Relaxed structures: IrCoNi2Al4

In IrCoNi2Al4, one Ir atom in 4 was replaced by Ru or Pd. All runs used one cell of 32 atoms, in which the atoms and the lattice relaxed.

IrCoNi2Al4 (R-3m), spin-polarized, relaxed in HSE06:
{"group": "R-3m", "cell": {"a": 4.124, "c": 20.171}, "sites": [["Al", "6c", 0, 0, 0.1234], ["Al", "6c", 0, 0, 0.3732], ["Co", "3a", 0, 0, 0], ["Ir", "3b", 0, 0, 0.5], ["Ni", "6c", 0, 0, 0.2496]]}

IrCoNi2Al4 (R-3m), spin-polarized, relaxed in HSEsol:
{"group": "R-3m", "cell": {"a": 4.093, "c": 20.017}, "sites": [["Al", "6c", 0, 0, 0.1231], ["Al", "6c", 0, 0, 0.3729], ["Co", "3a", 0, 0, 0], ["Ir", "3b", 0, 0, 0.5], ["Ni", "6c", 0, 0, 0.2495]]}

Ru substituting for Ir in IrCoNi2Al4 (R-3m), 1 in 4, spin-polarized, relaxed in r2SCAN:
{"group": "R-3m", "cell": {"a": 8.216, "c": 20.122}, "sites": [["Al", "6c", 0, 0, 0.1268], ["Al", "6c", 0, 0, 0.3778], ["Al", "18h", 0.0003, 0.5001, 0.1275], ["Al", "18h", 0.0023, 0.5012, 0.6228], ["Co", "3b", 0, 0, 0.5], ["Co", "9d", 0, 0.5, 0.5], ["Ir", "9e", 0, 0.5, 0], ["Ni", "6c", 0, 0, 0.2503], ["Ni", "18h", 0.0003, 0.5001, 0.2502], ["Ru", "3a", 0, 0, 0]]}

Ru substituting for Ir in IrCoNi2Al4 (R-3m), 1 in 4, spin-polarized, relaxed in PBEsol:
{"group": "R-3m", "cell": {"a": 8.182, "c": 20.066}, "sites": [["Al", "6c", 0, 0, 0.1215], ["Al", "6c", 0, 0, 0.3728], ["Al", "18h", 0.0006, 0.5003, 0.3721], ["Al", "18h", 0.0021, 0.5011, 0.1218], ["Co", "3a", 0, 0, 0], ["Co", "9e", 0, 0.5, 0], ["Ir", "9d", 0, 0.5, 0.5], ["Ni", "6c", 0, 0, 0.2497], ["Ni", "18h", 0.0005, 0.5002, 0.7501], ["Ru", "3b", 0, 0, 0.5]]}

Ru substituting for Ir in IrCoNi2Al4 (R-3m), 1 in 4, spin-polarized, relaxed in HSE06:
{"group": "R-3m", "cell": {"a": 8.238, "c": 20.147}, "sites": [["Al", "6c", 0, 0, 0.1261], ["Al", "6c", 0, 0, 0.3768], ["Al", "18h", 0.0005, 0.5003, 0.127], ["Al", "18h", 0.0026, 0.5013, 0.624], ["Co", "3b", 0, 0, 0.5], ["Co", "9d", 0, 0.5, 0.5], ["Ir", "9e", 0, 0.5, 0], ["Ni", "6c", 0, 0, 0.2504], ["Ni", "18h", 0.0003, 0.5002, 0.2504], ["Ru", "3a", 0, 0, 0]]}

Ru substituting for Ir in IrCoNi2Al4 (R-3m), 1 in 4, spin-polarized, relaxed in HSEsol:
{"group": "R-3m", "cell": {"a": 8.175, "c": 19.996}, "sites": [["Al", "6c", 0, 0, 0.1263], ["Al", "6c", 0, 0, 0.3772], ["Al", "18h", 0.0005, 0.5003, 0.1272], ["Al", "18h", 0.0027, 0.5013, 0.6236], ["Co", "3b", 0, 0, 0.5], ["Co", "9d", 0, 0.5, 0.5], ["Ir", "9e", 0, 0.5, 0], ["Ni", "6c", 0, 0, 0.2506], ["Ni", "18h", 0.0004, 0.5002, 0.2505], ["Ru", "3a", 0, 0, 0]]}

Pd substituting for Ir in IrCoNi2Al4 (R-3m), 1 in 4, spin-polarized, relaxed in r2SCAN:
{"group": "R-3m", "cell": {"a": 8.225, "c": 20.157}, "sites": [["Al", "6c", 0, 0, 0.1215], ["Al", "6c", 0, 0, 0.3721], ["Al", "18h", 0.0008, 0.5004, 0.878], ["Al", "18h", 0.0021, 0.501, 0.6276], ["Co", "3a", 0, 0, 0], ["Co", "9e", 0, 0.5, 0], ["Ir", "9d", 0, 0.5, 0.5], ["Ni", "6c", 0, 0, 0.2494], ["Ni", "18h", 0.0024, 0.5012, 0.7497], ["Pd", "3b", 0, 0, 0.5]]}

Pd substituting for Ir in IrCoNi2Al4 (R-3m), 1 in 4, spin-polarized, relaxed in PBEsol:
{"group": "R-3m", "cell": {"a": 8.196, "c": 20.107}, "sites": [["Al", "6c", 0, 0, 0.1286], ["Al", "6c", 0, 0, 0.3787], ["Al", "18h", 0.0005, 0.5003, 0.128], ["Al", "18h", 0.0011, 0.5006, 0.379], ["Co", "3b", 0, 0, 0.5], ["Co", "9d", 0, 0.5, 0.5], ["Ir", "9e", 0, 0.5, 0], ["Ni", "6c", 0, 0, 0.2505], ["Ni", "18h", 0.0026, 0.5013, 0.2498], ["Pd", "3a", 0, 0, 0]]}

Pd substituting for Ir in IrCoNi2Al4 (R-3m), 1 in 4, spin-polarized, relaxed in HSE06 (doubtful):
{"group": "R-3m", "cell": {"a": 8.257, "c": 20.211}, "sites": [["Al", "6c", 0, 0, 0.1275], ["Al", "6c", 0, 0, 0.3765], ["Al", "18h", 0.0001, 0.5001, 0.1268], ["Al", "18h", 0.0025, 0.5012, 0.3772], ["Co", "3b", 0, 0, 0.5], ["Co", "9d", 0, 0.5, 0.5], ["Ir", "9e", 0, 0.5, 0], ["Ni", "6c", 0, 0, 0.2502], ["Ni", "18h", 0.0014, 0.5007, 0.25], ["Pd", "3a", 0, 0, 0]]}

Pd substituting for Ir in IrCoNi2Al4 (R-3m), 1 in 4, spin-polarized, relaxed in HSEsol (doubtful):
{"group": "R-3m", "cell": {"a": 8.192, "c": 20.045}, "sites": [["Al", "6c", 0, 0, 0.1276], ["Al", "6c", 0, 0, 0.3772], ["Al", "18h", 0.0007, 0.5004, 0.1271], ["Al", "18h", 0.0019, 0.501, 0.3775], ["Co", "3b", 0, 0, 0.5], ["Co", "9d", 0, 0.5, 0.5], ["Ir", "9e", 0, 0.5, 0], ["Ni", "6c", 0, 0, 0.2505], ["Ni", "18h", 0.0018, 0.5009, 0.25], ["Pd", "3a", 0, 0, 0]]}
